Relaxed structures: CdAs2

Biaxial strain was applied to CdAs2 in the (001) plane. Positive strain is tensile. The atoms and the rest of the lattice relaxed, so that the only stress is the imposed one.

CdAs2 (I4122), relaxed in RPBE (Quantum ESPRESSO):
{"group": "I4_122", "cell": {"a": 8.266, "c": 4.823}, "sites": [["As", "8f", 0.0642, 0.25, 0.625], ["Cd", "4a", 0, 0, 0]]}

CdAs2 (I4122), relaxed in PBE+D3 (CP2K):
{"group": "I4_122", "cell": {"a": 7.965, "c": 4.812}, "sites": [["As", "8f", 0.0581, 0.25, 0.625], ["Cd", "4a", 0, 0, 0]]}

CdAs2 (I4122), -0.8% biaxial strain in the (001) plane, relaxed in PBEsol (VASP):
{"group": "I4_122", "cell": {"a": 7.893, "c": 4.705}, "sites": [["As", "8f", 0.0571, 0.25, 0.625], ["Cd", "4a", 0, 0, 0]]}

CdAs2 (I4122), -0.8% biaxial strain in the (001) plane, relaxed in RPBE (Quantum ESPRESSO):
{"group": "I4_122", "cell": {"a": 8.201, "c": 4.849}, "sites": [["As", "8f", 0.0631, 0.25, 0.625], ["Cd", "4a", 0, 0, 0]]}

CdAs2 (I4122), -0.8% biaxial strain in the (001) plane, relaxed in PBE+D3 (CP2K):
{"group": "I4_122", "cell": {"a": 7.902, "c": 4.845}, "sites": [["As", "8f", 0.057, 0.25, 0.625], ["Cd", "4a", 0, 0, 0]]}

CdAs2 (I4122), -1.6% biaxial strain in the (001) plane, relaxed in PBEsol (VASP):
{"group": "I4_122", "cell": {"a": 7.83, "c": 4.737}, "sites": [["As", "8f", 0.056, 0.25, 0.625], ["Cd", "4a", 0, 0, 0]]}

CdAs2 (I4122), -1.6% biaxial strain in the (001) plane, relaxed in RPBE (Quantum ESPRESSO):
{"group": "I4_122", "cell": {"a": 8.135, "c": 4.878}, "sites": [["As", "8f", 0.0619, 0.25, 0.625], ["Cd", "4a", 0, 0, 0]]}

CdAs2 (I4122), -1.6% biaxial strain in the (001) plane, relaxed in PBE+D3 (CP2K):
{"group": "I4_122", "cell": {"a": 7.838, "c": 4.877}, "sites": [["As", "8f", 0.0558, 0.25, 0.625], ["Cd", "4a", 0, 0, 0]]}

CdAs2 (I4122), -2.4% biaxial strain in the (001) plane, relaxed in PBEsol (VASP):
{"group": "I4_122", "cell": {"a": 7.766, "c": 4.776}, "sites": [["As", "8f", 0.0548, 0.25, 0.625], ["Cd", "4a", 0, 0, 0]]}

CdAs2 (I4122), -2.4% biaxial strain in the (001) plane, relaxed in RPBE (Quantum ESPRESSO):
{"group": "I4_122", "cell": {"a": 8.068, "c": 4.91}, "sites": [["As", "8f", 0.0608, 0.25, 0.625], ["Cd", "4a", 0, 0, 0]]}

CdAs2 (I4122), -2.4% biaxial strain in the (001) plane, relaxed in PBE+D3 (CP2K):
{"group": "I4_122", "cell": {"a": 7.774, "c": 4.909}, "sites": [["As", "8f", 0.0545, 0.25, 0.625], ["Cd", "4a", 0, 0, 0]]}

CdAs2 (I4122), -2.4% biaxial strain in the (001) plane, other dimensions held, relaxed in PBEsol (VASP):
{"group": "I4_122", "cell": {"a": 7.766, "c": 4.674}, "sites": [["As", "8f", 0.0542, 0.25, 0.625], ["Cd", "4a", 0, 0, 0]]}

CdAs2 (I4122), -2.4% biaxial strain in the (001) plane, other dimensions held, relaxed in RPBE (Quantum ESPRESSO):
{"group": "I4_122", "cell": {"a": 8.068, "c": 4.822}, "sites": [["As", "8f", 0.0602, 0.25, 0.625], ["Cd", "4a", 0, 0, 0]]}

CdAs2 (I4122), -2.4% biaxial strain in the (001) plane, other dimensions held, relaxed in PBE+D3 (CP2K):
{"group": "I4_122", "cell": {"a": 7.774, "c": 4.812}, "sites": [["As", "8f", 0.0539, 0.25, 0.625], ["Cd", "4a", 0, 0, 0]]}
